Relaxed structures: PtS

In PtS, every Pt atom was replaced by Pd, Sn or Pb. Each began in the structure of PtS, and the atoms and the lattice relaxed within its symmetry.

PbS (P42/mmc), unstable to distortion according to a learned potential, relaxed in r2SCAN (VASP):
{"group": "P4_2/mmc", "cell": {"a": 4.052, "c": 7.915}, "sites": [["Pb", "2c", 0, 0.5, 0], ["S", "2e", 0, 0, 0.25]]}

PbS (P42/mmc), unstable to distortion according to a learned potential, relaxed in PBEsol (Quantum ESPRESSO):
{"group": "P4_2/mmc", "cell": {"a": 3.943, "c": 7.897}, "sites": [["Pb", "2c", 0, 0.5, 0], ["S", "2e", 0, 0, 0.25]]}

SnS (P42/mmc), held on the lattice of PtS, relaxed in r2SCAN (VASP):
{"group": "P4_2/mmc", "cell": {"a": 3.496, "c": 6.11}, "sites": [["S", "2e", 0, 0, 0.25], ["Sn", "2c", 0, 0.5, 0]]}

SnS (P42/mmc), held on the lattice of PtS, relaxed in PBEsol (Quantum ESPRESSO):
{"group": "P4_2/mmc", "cell": {"a": 3.47, "c": 6.068}, "sites": [["S", "2e", 0, 0, 0.25], ["Sn", "2c", 0, 0.5, 0]]}
